Hf3TiC4 (R-3m)

The starting structure is that of HfC (Fm-3m), with 1/4 of the Hf replaced by Ti in one ordered arrangement.

PBE: plane-wave DFT (VASP), gave the structure
PET-MAD-S 1.6: machine-learned potential, relaxed for itself

Computing times, on virtual CPUs of a shared server
Method | k-points | One run
PBE (VASP) | 12×12×12 | 3.9 min on 2 CPUs
r2SCAN (VASP) | 12×12×12 | 6.5 min on 4 CPUs
PET-MAD-S 1.6 | n/a | under 1 s on 1 CPU
One run is the wall time to compute the 8-atom cell from scratch, at fixed geometry with those k-points, plus any analysis of its bands, orbitals and charges, which differs between methods.

The density of states is a broadened average over interpolated bands, and can be 20% or more from the value at the Fermi level itself. The formation energy's elemental references include diamond-cubic C. The k-mesh alone can make changes of about 3% in the density of states, so its trend here is hardly resolved.

The crystal is trigonal (R-3m). Its primitive cell in extended XYZ format, in Å:
8
Lattice="-1.62 2.806 0 -3.24 0 0 1.62 0.9353 10.5407" pbc="T T T"
C -3.24 1.871 1.35
C 0 1.871 9.19
C -1.62 0.935 6.495
C -1.62 2.806 4.045
Ti 0 1.871 5.27
Hf -1.62 0.935 2.703
Hf 0 0 0
Hf -1.62 2.806 7.837

Method | Formation energy (eV/atom) | Bulk modulus (GPa) | Density of states within 0.4 eV of E_F (states/eV per atom)
PBE | −0.952 | n/a | 0.16
PET-MAD-S 1.6 | −1.087 | 222 | n/a

At 0 K, PET-MAD-S 1.6 finds no imaginary vibration in a supercell of 32 atoms.